Relaxed structures: Cu2GeS3

Biaxial strain was applied to Cu2GeS3 in the (100) plane. Positive strain is tensile. The atoms and the rest of the lattice relaxed, so that the only stress is the imposed one.

Cu2GeS3 (Imm2), +1.5% biaxial strain in the (100) plane, relaxed in r2SCAN (VASP):
{"group": "Imm2", "cell": {"a": 3.697, "b": 11.269, "c": 5.356}, "sites": [["Cu", "4d", 0, 0.3332, 0.0036], ["Ge", "2a", 0, 0, 0.0321], ["S", "2b", 0, 0.5, 0.2578], ["S", "4d", 0, 0.167, 0.2524]]}

Cu2GeS3 (Imm2), +1.5% biaxial strain in the (100) plane, relaxed in PBEsol (GPAW):
{"group": "Imm2", "cell": {"a": 3.703, "b": 11.231, "c": 5.309}, "sites": [["Cu", "4d", 0, 0.3334, 0.997], ["Ge", "2a", 0, 0, 0.9693], ["S", "2b", 0, 0.5, 0.7468], ["S", "4d", 0, 0.169, 0.7441]]}

Cu2GeS3 (Imm2), +3% biaxial strain in the (100) plane, relaxed in r2SCAN (VASP):
{"group": "Imm2", "cell": {"a": 3.653, "b": 11.435, "c": 5.435}, "sites": [["Cu", "4d", 0, 0.3328, 0.0071], ["Ge", "2a", 0, 0, 0.033], ["S", "2b", 0, 0.5, 0.2566], ["S", "4d", 0, 0.1661, 0.249]]}

Cu2GeS3 (Imm2), +3% biaxial strain in the (100) plane, relaxed in PBEsol (GPAW):
{"group": "Imm2", "cell": {"a": 3.654, "b": 11.397, "c": 5.388}, "sites": [["Cu", "4d", 0, 0.3333, 0.0067], ["Ge", "2a", 0, 0, 0.032], ["S", "2b", 0, 0.5, 0.2514], ["S", "4d", 0, 0.1683, 0.2524]]}

Cu2GeS3 (Imm2), +4.5% biaxial strain in the (100) plane, relaxed in r2SCAN (VASP):
{"group": "Imm2", "cell": {"a": 3.616, "b": 11.602, "c": 5.515}, "sites": [["Cu", "4d", 0, 0.3324, 0.0091], ["Ge", "2a", 0, 0, 0.0342], ["S", "2b", 0, 0.5, 0.2568], ["S", "4d", 0, 0.1653, 0.2463]]}

Cu2GeS3 (Imm2), +4.5% biaxial strain in the (100) plane, relaxed in PBEsol (GPAW):
{"group": "Imm2", "cell": {"a": 3.61, "b": 11.563, "c": 5.466}, "sites": [["Cu", "4d", 0, 0.3329, 0.9904], ["Ge", "2a", 0, 0, 0.9669], ["S", "2b", 0, 0.5, 0.7496], ["S", "4d", 0, 0.1677, 0.7505]]}

Cu2GeS3 (Imm2), +4.5% biaxial strain in the (100) plane, other dimensions held, relaxed in r2SCAN (VASP):
{"group": "Imm2", "cell": {"a": 3.746, "b": 11.602, "c": 5.515}, "sites": [["Cu", "4d", 0, 0.3317, 0.997], ["Ge", "2a", 0, 0, 0.9662], ["S", "2b", 0, 0.5, 0.7387], ["S", "4d", 0, 0.1653, 0.7497]]}

Cu2GeS3 (Imm2), +4.5% biaxial strain in the (100) plane, other dimensions held, relaxed in PBEsol (GPAW):
{"group": "Imm2", "cell": {"a": 3.757, "b": 11.563, "c": 5.466}, "sites": [["Cu", "4d", 0, 0.3321, 0.0032], ["Ge", "2a", 0, 0, 0.0318], ["S", "2b", 0, 0.5, 0.255], ["S", "4d", 0, 0.1676, 0.2543]]}
